Relaxed structures: NiPt

Films of NiPt with (110) faces were cut to different thicknesses. Each has the bulk's composition, and bare surfaces. Indices refer to the conventional cell of the ordered crystal (P4/mmm). On the cubic axes of the simpler crystal in which Ni and Pt aren't told apart, (110) is of the type {100}. The in-plane lattice was held at the bulk's, and all atoms relaxed.

The (110) surface of NiPt (P4/mmm), 5.8 Å film, spin-polarized, relaxed in PBE:
6
Lattice="3.6235 0 0 0 3.8487 0 0 0 16.8487" pbc="T T F"
Pt 0 1.924 6.537
Ni 1.812 0 6.589
Pt 0 0 8.424
Ni 1.812 1.924 8.424
Ni 1.812 0 10.26
Pt 0 1.924 10.311

The (110) surface of NiPt (P4/mmm), 9.6 Å film, spin-polarized, relaxed in PBE:
10
Lattice="3.6235 0 0 0 3.8487 0 0 0 20.6973" pbc="T T F"
Pt 0 1.924 6.528
Ni 1.812 0 6.607
Pt 0 0 8.437
Ni 1.812 1.924 8.401
Ni 1.812 0 10.349
Pt 0 1.924 10.349
Pt 0 0 12.26
Ni 1.812 1.924 12.297
Ni 1.812 0 14.09
Pt 0 1.924 14.17
